Relaxed structures: Ta2Pt9Ni

In Ta2Pt9Ni, every Pt atom was replaced by Co, Ag or Au. Each began in the structure of Ta2Pt9Ni, and the atoms and the lattice relaxed within its symmetry.

Ta2Pt9Ni (P4/mmm), spin-polarized, relaxed in HISS (doubtful):
{"group": "P4/mmm", "cell": {"a": 3.942, "c": 11.607}, "sites": [["Ni", "1a", 0, 0, 0], ["Pt", "1c", 0.5, 0.5, 0], ["Pt", "2e", 0, 0.5, 0.5], ["Pt", "2h", 0.5, 0.5, 0.3341], ["Pt", "4i", 0, 0.5, 0.1671], ["Ta", "2g", 0, 0, 0.3214]]}

Ta2Pt9Ni (P4/mmm), spin-polarized, relaxed in HSE06 (doubtful):
{"group": "P4/mmm", "cell": {"a": 3.95, "c": 11.662}, "sites": [["Ni", "1a", 0, 0, 0], ["Pt", "1c", 0.5, 0.5, 0], ["Pt", "2e", 0, 0.5, 0.5], ["Pt", "2h", 0.5, 0.5, 0.3342], ["Pt", "4i", 0, 0.5, 0.1671], ["Ta", "2g", 0, 0, 0.3217]]}

Ta2Co9Ni (P4/mmm), spin-polarized, relaxed in r2SCAN:
{"group": "P4/mmm", "cell": {"a": 3.582, "c": 10.816}, "sites": [["Co", "1c", 0.5, 0.5, 0], ["Co", "2e", 0, 0.5, 0.5], ["Co", "2h", 0.5, 0.5, 0.3299], ["Co", "4i", 0, 0.5, 0.154], ["Ni", "1a", 0, 0, 0], ["Ta", "2g", 0, 0, 0.3357]]}

Ta2Co9Ni (P4/mmm), spin-polarized, relaxed in HSE06:
{"group": "P4/mmm", "cell": {"a": 3.626, "c": 11.079}, "sites": [["Co", "1c", 0.5, 0.5, 0], ["Co", "2e", 0, 0.5, 0.5], ["Co", "2h", 0.5, 0.5, 0.3315], ["Co", "4i", 0, 0.5, 0.1621], ["Ni", "1a", 0, 0, 0], ["Ta", "2g", 0, 0, 0.3392]]}

Ta2Ag9Ni (P4/mmm), spin-polarized, relaxed in HISS (doubtful):
{"group": "P4/mmm", "cell": {"a": 4.145, "c": 12.302}, "sites": [["Ag", "1c", 0.5, 0.5, 0], ["Ag", "2e", 0, 0.5, 0.5], ["Ag", "2h", 0.5, 0.5, 0.3283], ["Ag", "4i", 0, 0.5, 0.1594], ["Ni", "1a", 0, 0, 0], ["Ta", "2g", 0, 0, 0.3311]]}

Ta2Ag9Ni (P4/mmm), spin-polarized, relaxed in HSE06 (doubtful):
{"group": "P4/mmm", "cell": {"a": 4.144, "c": 12.293}, "sites": [["Ag", "1c", 0.5, 0.5, 0], ["Ag", "2e", 0, 0.5, 0.5], ["Ag", "2h", 0.5, 0.5, 0.3286], ["Ag", "4i", 0, 0.5, 0.1594], ["Ni", "1a", 0, 0, 0], ["Ta", "2g", 0, 0, 0.331]]}

Ta2Au9Ni (P4/mmm), unstable to distortion according to a learned potential, relaxed in r2SCAN:
{"group": "P4/mmm", "cell": {"a": 4.22, "c": 11.488}, "sites": [["Au", "1c", 0.5, 0.5, 0], ["Au", "2e", 0, 0.5, 0.5], ["Au", "2h", 0.5, 0.5, 0.3315], ["Au", "4i", 0, 0.5, 0.1605], ["Ni", "1a", 0, 0, 0], ["Ta", "2g", 0, 0, 0.323]]}

Ta2Ag9Ni (P4/mmm), held on the lattice of Ta2Pt9Ni, spin-polarized, relaxed in PBEsol:
{"group": "P4/mmm", "cell": {"a": 3.924, "c": 11.654}, "sites": [["Ag", "1c", 0.5, 0.5, 0], ["Ag", "2e", 0, 0.5, 0.5], ["Ag", "2h", 0.5, 0.5, 0.3268], ["Ag", "4i", 0, 0.5, 0.1562], ["Ni", "1a", 0, 0, 0], ["Ta", "2g", 0, 0, 0.3242]]}

Ta2Ag9Ni (P4/mmm), held on the lattice of Ta2Pt9Ni, spin-polarized, relaxed in r2SCAN (doubtful):
{"group": "P4/mmm", "cell": {"a": 3.951, "c": 11.718}, "sites": [["Ag", "1c", 0.5, 0.5, 0], ["Ag", "2e", 0, 0.5, 0.5], ["Ag", "2h", 0.5, 0.5, 0.3275], ["Ag", "4i", 0, 0.5, 0.1556], ["Ni", "1a", 0, 0, 0], ["Ta", "2g", 0, 0, 0.3247]]}

Ta2Ag9Ni (P4/mmm), held on the lattice of Ta2Pt9Ni, spin-polarized, relaxed in HISS (doubtful):
{"group": "P4/mmm", "cell": {"a": 3.942, "c": 11.608}, "sites": [["Ag", "1c", 0.5, 0.5, 0], ["Ag", "2e", 0, 0.5, 0.5], ["Ag", "2h", 0.5, 0.5, 0.3278], ["Ag", "4i", 0, 0.5, 0.1572], ["Ni", "1a", 0, 0, 0], ["Ta", "2g", 0, 0, 0.3288]]}

Ta2Ag9Ni (P4/mmm), held on the lattice of Ta2Pt9Ni, spin-polarized, relaxed in HSE06 (doubtful):
{"group": "P4/mmm", "cell": {"a": 3.95, "c": 11.662}, "sites": [["Ag", "1c", 0.5, 0.5, 0], ["Ag", "2e", 0, 0.5, 0.5], ["Ag", "2h", 0.5, 0.5, 0.3285], ["Ag", "4i", 0, 0.5, 0.1576], ["Ni", "1a", 0, 0, 0], ["Ta", "2g", 0, 0, 0.3287]]}
